Relaxed structures: Cd3Zn3Ga2

In Cd3Zn3Ga2, every Cd atom was replaced by Ag, Au or Hg. Each began in the structure of Cd3Zn3Ga2, and the atoms and the lattice relaxed within its symmetry.

Au3Zn3Ga2 (Amm2), held on the lattice of Cd3Zn3Ga2, relaxed in PBEsol (VASP):
{"group": "Amm2", "cell": {"a": 5.168, "b": 5.803, "c": 9.612}, "sites": [["Au", "2a", 0, 0, 0.8037], ["Au", "4e", 0.5, 0.2493, 0.4389], ["Ga", "2a", 0, 0, 0.3228], ["Ga", "2b", 0.5, 0, 0.6862], ["Zn", "2b", 0.5, 0, 0.1793], ["Zn", "4d", 0, 0.243, 0.0651]]}
